Relaxed structures: Mn2Ni9Sb

In Mn2Ni9Sb, every Ni atom was replaced by Fe, Co or Cu. Each began in the structure of Mn2Ni9Sb, and the atoms and the lattice relaxed within its symmetry.

Mn2Cu9Sb (P4/mmm), held on the lattice of Mn2Ni9Sb, spin-polarized, relaxed in PBEsol (Quantum ESPRESSO):
{"group": "P4/mmm", "cell": {"a": 3.584, "c": 10.606}, "sites": [["Cu", "1c", 0.5, 0.5, 0], ["Cu", "2e", 0, 0.5, 0.5], ["Cu", "2h", 0.5, 0.5, 0.3385], ["Cu", "4i", 0, 0.5, 0.1788], ["Mn", "2g", 0, 0, 0.3408], ["Sb", "1a", 0, 0, 0]]}
